Relaxed structures: CoSb2O3Br2

Sheets with different numbers of (010) layers were taken from layered CoSb2O3Br2, stacked as in the bulk. Each sheet stands free in vacuum, and its atoms and in-plane lattice relaxed.

CoSb2O3Br2 (P-1), spin-polarized, not the ground state, relaxed in r2SCAN+rVV10:
{"group": "P-1", "cell": {"a": 5.255, "b": 7.851, "c": 7.99, "alpha": 88.86, "beta": 82.76, "gamma": 80.84}, "sites": [["Br", "2i", 0.1515, 0.2093, 0.7783], ["Br", "2i", 0.2513, 0.1299, 0.2946], ["Co", "2i", 0.0255, 0.4833, 0.2877], ["O", "2i", 0.2661, 0.4854, 0.4693], ["O", "2i", 0.2738, 0.6376, 0.7588], ["O", "2i", 0.2846, 0.4828, 0.0844], ["Sb", "2i", 0.3974, 0.7001, 0.9739], ["Sb", "2i", 0.425, 0.7084, 0.5272]]}

CoSb2O3Br2 (P-1), spin-polarized, not the ground state, relaxed in rVV10:
{"group": "P-1", "cell": {"a": 5.275, "b": 7.99, "c": 8.122, "alpha": 86.55, "beta": 83.71, "gamma": 82.1}, "sites": [["Br", "2i", 0.147, 0.209, 0.7916], ["Br", "2i", 0.2543, 0.1165, 0.3061], ["Co", "2i", 0.0277, 0.4866, 0.2845], ["O", "2i", 0.2643, 0.4831, 0.4653], ["O", "2i", 0.2668, 0.6411, 0.751], ["O", "2i", 0.2827, 0.4824, 0.0854], ["Sb", "2i", 0.4024, 0.7012, 0.9647], ["Sb", "2i", 0.4282, 0.709, 0.517]]}

A sheet of CoSb2O3Br2 (P-1), 1 layer, spin-polarized, not the ground state, relaxed in r2SCAN+rVV10:
16
Lattice="5.1695 0.277 0 -0.4344 8.1058 0 0 0 19.0654" pbc="T T F"
Br 3.523 2.404 6.567
Br 3.842 6.486 7.292
Sb 1.801 0.523 7.957
Sb 1.61 4.09 7.957
O 0.907 2.264 8.482
O 3.188 0.849 9.386
Co 4.337 2.448 9.413
O 3.024 3.914 9.386
O 0.655 4.778 9.68
Co 4.512 6.522 9.652
O 0.491 7.843 9.68
O 2.772 6.428 10.584
Sb 2.069 4.602 11.108
Sb 1.878 8.169 11.108
Br 5.006 2.484 11.774
Br 0.156 6.288 12.499

A sheet of CoSb2O3Br2 (P-1), 1 layer, spin-polarized, not the ground state, relaxed in rVV10:
16
Lattice="5.1945 0.2784 0 -0.4424 8.254 0 0 0 19.0654" pbc="T T F"
Br 3.464 2.441 6.413
Br 3.836 6.6 7.242
Sb 1.8 0.532 7.917
Sb 1.605 4.162 7.917
O 0.853 2.301 8.43
O 3.211 0.882 9.378
Co 4.349 2.489 9.439
O 3.046 3.965 9.378
Co 4.536 6.638 9.627
O 0.645 4.884 9.688
O 0.48 7.966 9.688
O 2.838 6.547 10.636
Sb 2.085 4.686 11.148
Sb 1.891 8.316 11.148
Br 5.05 2.526 11.824
Br 0.227 6.407 12.652

A sheet of CoSb2O3Br2 (P-1), 2 layers, spin-polarized, not the ground state, relaxed in r2SCAN+rVV10:
32
Lattice="5.1762 0.1657 0 -0.6095 8.0569 0 0 0 26.9719" pbc="T T F"
Br 3.456 1.987 6.515
Br 3.689 6.007 7.231
Sb 1.528 3.611 7.872
Sb 1.136 8.108 7.935
O 0.837 1.787 8.429
O 2.935 3.486 9.317
O 3.132 0.429 9.356
Co 4.274 2.035 9.372
O 0.507 4.231 9.599
Co 4.344 5.848 9.596
O 0.301 7.298 9.647
O 2.596 5.927 10.532
Sb 1.909 4.088 11.052
Sb 1.699 7.654 11.063
Br 4.917 1.885 11.755
Br -0.045 5.687 12.419
Br 2.481 3.195 14.553
Br 2.695 7.163 15.217
Sb 0.737 1.227 15.909
Sb 0.527 4.793 15.92
O -0.16 2.955 16.44
O 2.135 1.584 17.325
Co 3.268 3.199 17.376
O 1.929 4.651 17.373
O 5.09 0.561 17.616
Co 3.339 7.012 17.6
O 4.678 5.562 17.655
O 1.6 7.095 18.543
Sb 1.3 0.774 19.037
Sb 0.908 5.271 19.1
Br 3.923 3.04 19.741
Br 4.156 7.061 20.456

A sheet of CoSb2O3Br2 (P-1), 2 layers, spin-polarized, not the ground state, relaxed in rVV10:
32
Lattice="5.2045 0.2522 0 -0.484 8.2431 0 0 0 26.9719" pbc="T T F"
Br 3.403 2.029 6.342
Br 3.752 6.199 7.171
Sb 1.536 3.748 7.824
Sb 1.737 0.12 7.86
O 0.784 1.891 8.354
O 3.147 0.493 9.323
O 2.977 3.562 9.287
Co 4.291 2.095 9.367
O 0.556 4.459 9.587
Co 4.455 6.187 9.557
O 0.384 7.547 9.63
O 2.74 6.133 10.551
Sb 1.996 4.263 11.057
Sb 1.808 7.9 11.083
Br 4.999 2.077 11.762
Br 0.077 5.96 12.53
Br 2.513 3.177 14.442
Br 2.795 7.311 15.209
Sb 0.782 1.237 15.889
Sb 0.594 4.873 15.914
O -0.15 3.003 16.421
O 2.206 1.589 17.342
Co 3.34 3.202 17.415
O 2.034 4.678 17.385
O 5.132 0.653 17.649
Co 3.503 7.294 17.605
O 4.817 5.827 17.685
O 1.806 7.246 18.618
Sb 1.337 0.773 19.112
Sb 1.054 5.389 19.148
Br 4.042 3.19 19.801
Br 4.391 7.359 20.63
